Relaxed structures: TiIr3O8

Hydrostatic pressure was applied to TiIr3O8. The atoms and the lattice relaxed at each pressure.

TiIr3O8 (C2/m), at 2.5 GPa, relaxed in PBEsol (GPAW):
{"group": "C2/m", "cell": {"a": 8.987, "b": 6.175, "c": 4.508, "beta": 90.35}, "sites": [["Ir", "2a", 0, 0, 0], ["Ir", "4f", 0.25, 0.25, 0.5], ["O", "4i", 0.152, 0, 0.3087], ["O", "4i", 0.1538, 0.5, 0.3078], ["O", "8j", 0.098, 0.2547, 0.8063], ["Ti", "2b", 0, 0.5, 0]]}

TiIr3O8 (C2/m), at 5 GPa, relaxed in PBEsol (GPAW):
{"group": "C2/m", "cell": {"a": 8.954, "b": 6.167, "c": 4.492, "beta": 90.36}, "sites": [["Ir", "2a", 0, 0, 0], ["Ir", "4f", 0.25, 0.25, 0.5], ["O", "4i", 0.152, 0, 0.3089], ["O", "4i", 0.1537, 0.5, 0.3077], ["O", "8j", 0.098, 0.2547, 0.8065], ["Ti", "2b", 0, 0.5, 0]]}

TiIr3O8 (C2/m), at 10 GPa, relaxed in PBEsol (GPAW):
{"group": "C2/m", "cell": {"a": 8.88, "b": 6.152, "c": 4.467, "beta": 90.37}, "sites": [["Ir", "2a", 0, 0, 0], ["Ir", "4f", 0.25, 0.25, 0.5], ["O", "4i", 0.1517, 0, 0.31], ["O", "4i", 0.1532, 0.5, 0.3082], ["O", "8j", 0.0983, 0.2546, 0.8076], ["Ti", "2b", 0, 0.5, 0]]}
